Relaxed structures: CuCo2CrO4

Biaxial strain was applied to CuCo2CrO4 in the (001) plane. Positive strain is tensile. Indices refer to the conventional cell of the ordered crystal (C2/m). The atoms and the rest of the lattice relaxed, so that the only stress is the imposed one.

CuCo2CrO4 (C2/m), -1% biaxial strain in the (001) plane, spin-polarized, relaxed in PBEsol (VASP):
{"group": "C2/m", "cell": {"a": 11.358, "b": 2.819, "c": 4.957, "beta": 97.04}, "sites": [["Co", "4i", 0.2492, 0.5, 0.2496], ["Cr", "2d", 0, 0.5, 0.5], ["Cu", "2a", 0, 0, 0], ["O", "4i", 0.1645, 0, 0.0563], ["O", "4i", 0.1657, 0.5, 0.559]]}

CuCo2CrO4 (C2/m), -0.5% biaxial strain in the (001) plane, spin-polarized, relaxed in PBEsol (VASP):
{"group": "C2/m", "cell": {"a": 11.417, "b": 2.833, "c": 4.938, "beta": 97.65}, "sites": [["Co", "4i", 0.2493, 0.5, 0.2497], ["Cr", "2d", 0, 0.5, 0.5], ["Cu", "2a", 0, 0, 0], ["O", "4i", 0.1646, 0, 0.0553], ["O", "4i", 0.1657, 0.5, 0.5575]]}

CuCo2CrO4 (C2/m), +0.5% biaxial strain in the (001) plane, spin-polarized, relaxed in PBEsol (VASP):
{"group": "C2/m", "cell": {"a": 11.534, "b": 2.862, "c": 4.901, "beta": 98.74}, "sites": [["Co", "4i", 0.2495, 0.5, 0.2499], ["Cr", "2d", 0, 0.5, 0.5], ["Cu", "2a", 0, 0, 0], ["O", "4i", 0.1647, 0, 0.0534], ["O", "4i", 0.1655, 0.5, 0.5547]]}

CuCo2CrO4 (C2/m), +1% biaxial strain in the (001) plane, spin-polarized, relaxed in PBEsol (VASP):
{"group": "C2/m", "cell": {"a": 11.592, "b": 2.876, "c": 4.882, "beta": 99.23}, "sites": [["Co", "4i", 0.2496, 0.5, 0.25], ["Cr", "2d", 0, 0.5, 0.5], ["Cu", "2a", 0, 0, 0], ["O", "4i", 0.1648, 0, 0.0526], ["O", "4i", 0.1654, 0.5, 0.5535]]}

CuCo2CrO4 (C2/m), +1% biaxial strain in the (001) plane, other dimensions held, spin-polarized, relaxed in PBEsol (VASP):
{"group": "C2/m", "cell": {"a": 11.595, "b": 2.876, "c": 4.92, "beta": 98.35}, "sites": [["Co", "4i", 0.2495, 0.5, 0.2499], ["Cr", "2d", 0, 0.5, 0.5], ["Cu", "2a", 0, 0, 0], ["O", "4i", 0.165, 0, 0.0547], ["O", "4i", 0.1656, 0.5, 0.5559]]}
